Relaxed structures: Cd5Se2Te3

In Cd5Se2Te3, every Cd atom was replaced by Mg, Zn or Hg. Each began in the structure of Cd5Se2Te3, and the atoms and the lattice relaxed within its symmetry.

Cd5Se2Te3 (Cm), relaxed in r2SCAN (VASP):
{"group": "Cm", "cell": {"a": 14.979, "b": 4.528, "c": 11.063, "beta": 119.74}, "sites": [["Cd", "2a", 0.0007, 0, 0.0109], ["Cd", "2a", 0.1022, 0.5, 0.3873], ["Cd", "2a", 0.1944, 0, 0.7991], ["Cd", "2a", 0.3147, 0.5, 0.2168], ["Cd", "2a", 0.3878, 0, 0.5862], ["Se", "2a", 0.0057, 0, 0.255], ["Se", "2a", 0.2981, 0.5, 0.4471], ["Te", "2a", 0.0924, 0.5, 0.6371], ["Te", "2a", 0.2057, 0, 0.0614], ["Te", "2a", 0.3983, 0, 0.8491]]}

Mg5Se2Te3 (Cm), relaxed in r2SCAN (VASP):
{"group": "Cm", "cell": {"a": 14.635, "b": 4.426, "c": 10.838, "beta": 119.76}, "sites": [["Mg", "2a", 0.1156, 0.5, 0.4179], ["Mg", "2a", 0.1822, 0, 0.7778], ["Mg", "2a", 0.3059, 0.5, 0.2014], ["Mg", "2a", 0.3984, 0, 0.6161], ["Mg", "2a", 0.4987, 0.5, 0.9857], ["Se", "2a", 0.203, 0, 0.5533], ["Se", "2a", 0.4934, 0.5, 0.7443], ["Te", "2a", 0.1009, 0.5, 0.1512], ["Te", "2a", 0.2925, 0.5, 0.9363], ["Te", "2a", 0.4094, 0, 0.366]]}

Mg5Se2Te3 (Cm), relaxed in PBEsol (VASP):
{"group": "Cm", "cell": {"a": 14.602, "b": 4.418, "c": 10.814, "beta": 119.8}, "sites": [["Mg", "2a", 0.1155, 0.5, 0.4179], ["Mg", "2a", 0.182, 0, 0.7776], ["Mg", "2a", 0.3062, 0.5, 0.2014], ["Mg", "2a", 0.3983, 0, 0.6163], ["Mg", "2a", 0.4989, 0.5, 0.9859], ["Se", "2a", 0.2027, 0, 0.5531], ["Se", "2a", 0.4932, 0.5, 0.7439], ["Te", "2a", 0.1011, 0.5, 0.1514], ["Te", "2a", 0.2926, 0.5, 0.9361], ["Te", "2a", 0.4095, 0, 0.3664]]}

Zn5Se2Te3 (Cm), relaxed in r2SCAN (VASP):
{"group": "Cm", "cell": {"a": 13.906, "b": 4.205, "c": 10.279, "beta": 119.68}, "sites": [["Se", "2a", 0.2023, 0, 0.5537], ["Se", "2a", 0.4948, 0.5, 0.7452], ["Te", "2a", 0.1013, 0.5, 0.1506], ["Te", "2a", 0.2945, 0.5, 0.9389], ["Te", "2a", 0.4071, 0, 0.3624], ["Zn", "2a", 0.1123, 0.5, 0.4147], ["Zn", "2a", 0.1856, 0, 0.7835], ["Zn", "2a", 0.305, 0.5, 0.2007], ["Zn", "2a", 0.3977, 0, 0.613], ["Zn", "2a", 0.4995, 0.5, 0.9874]]}

Zn5Se2Te3 (Cm), relaxed in PBEsol (VASP):
{"group": "Cm", "cell": {"a": 13.817, "b": 4.181, "c": 10.214, "beta": 119.67}, "sites": [["Se", "2a", 0.2022, 0, 0.5533], ["Se", "2a", 0.4948, 0.5, 0.7453], ["Te", "2a", 0.1012, 0.5, 0.1507], ["Te", "2a", 0.2943, 0.5, 0.9386], ["Te", "2a", 0.407, 0, 0.3623], ["Zn", "2a", 0.1124, 0.5, 0.4149], ["Zn", "2a", 0.1855, 0, 0.7828], ["Zn", "2a", 0.305, 0.5, 0.2006], ["Zn", "2a", 0.3981, 0, 0.6135], ["Zn", "2a", 0.4995, 0.5, 0.988]]}

Hg5Se2Te3 (Cm), relaxed in r2SCAN (VASP):
{"group": "Cm", "cell": {"a": 15.08, "b": 4.556, "c": 11.112, "beta": 119.85}, "sites": [["Hg", "2a", 0.0003, 0, 0.9918], ["Hg", "2a", 0.111, 0.5, 0.4108], ["Hg", "2a", 0.1849, 0, 0.7867], ["Hg", "2a", 0.3074, 0.5, 0.2002], ["Hg", "2a", 0.3956, 0, 0.6099], ["Se", "2a", 0.2009, 0, 0.5536], ["Se", "2a", 0.4937, 0.5, 0.7451], ["Te", "2a", 0.1034, 0.5, 0.1509], ["Te", "2a", 0.2952, 0.5, 0.9387], ["Te", "2a", 0.4075, 0, 0.3622]]}

Hg5Se2Te3 (Cm), relaxed in PBEsol (VASP):
{"group": "Cm", "cell": {"a": 14.946, "b": 4.517, "c": 11.018, "beta": 119.82}, "sites": [["Hg", "2a", 0.0001, 0, 0.9914], ["Hg", "2a", 0.1109, 0.5, 0.4113], ["Hg", "2a", 0.1857, 0, 0.7866], ["Hg", "2a", 0.3065, 0.5, 0.2003], ["Hg", "2a", 0.3964, 0, 0.61], ["Se", "2a", 0.201, 0, 0.5534], ["Se", "2a", 0.4941, 0.5, 0.7452], ["Te", "2a", 0.1029, 0.5, 0.1509], ["Te", "2a", 0.2954, 0.5, 0.9393], ["Te", "2a", 0.4071, 0, 0.3616]]}

Hg5Se2Te3 (Cm), held on the lattice of Cd5Se2Te3, relaxed in r2SCAN (VASP):
{"group": "Cm", "cell": {"a": 14.978, "b": 4.528, "c": 11.062, "beta": 119.73}, "sites": [["Hg", "2a", 0.0005, 0, 0.9922], ["Hg", "2a", 0.1112, 0.5, 0.4105], ["Hg", "2a", 0.1845, 0, 0.7864], ["Hg", "2a", 0.3081, 0.5, 0.2001], ["Hg", "2a", 0.3955, 0, 0.6101], ["Se", "2a", 0.2006, 0, 0.5535], ["Se", "2a", 0.4934, 0.5, 0.7452], ["Te", "2a", 0.1037, 0.5, 0.151], ["Te", "2a", 0.2951, 0.5, 0.9384], ["Te", "2a", 0.4075, 0, 0.3626]]}

Hg5Se2Te3 (Cm), held on the lattice of Cd5Se2Te3, relaxed in PBEsol (VASP):
{"group": "Cm", "cell": {"a": 14.842, "b": 4.486, "c": 10.961, "beta": 119.7}, "sites": [["Hg", "2a", 0.0003, 0, 0.9918], ["Hg", "2a", 0.1111, 0.5, 0.4111], ["Hg", "2a", 0.1852, 0, 0.7864], ["Hg", "2a", 0.3071, 0.5, 0.2001], ["Hg", "2a", 0.3961, 0, 0.6101], ["Se", "2a", 0.2007, 0, 0.5534], ["Se", "2a", 0.4937, 0.5, 0.7451], ["Te", "2a", 0.1032, 0.5, 0.1511], ["Te", "2a", 0.2953, 0.5, 0.9389], ["Te", "2a", 0.4073, 0, 0.362]]}
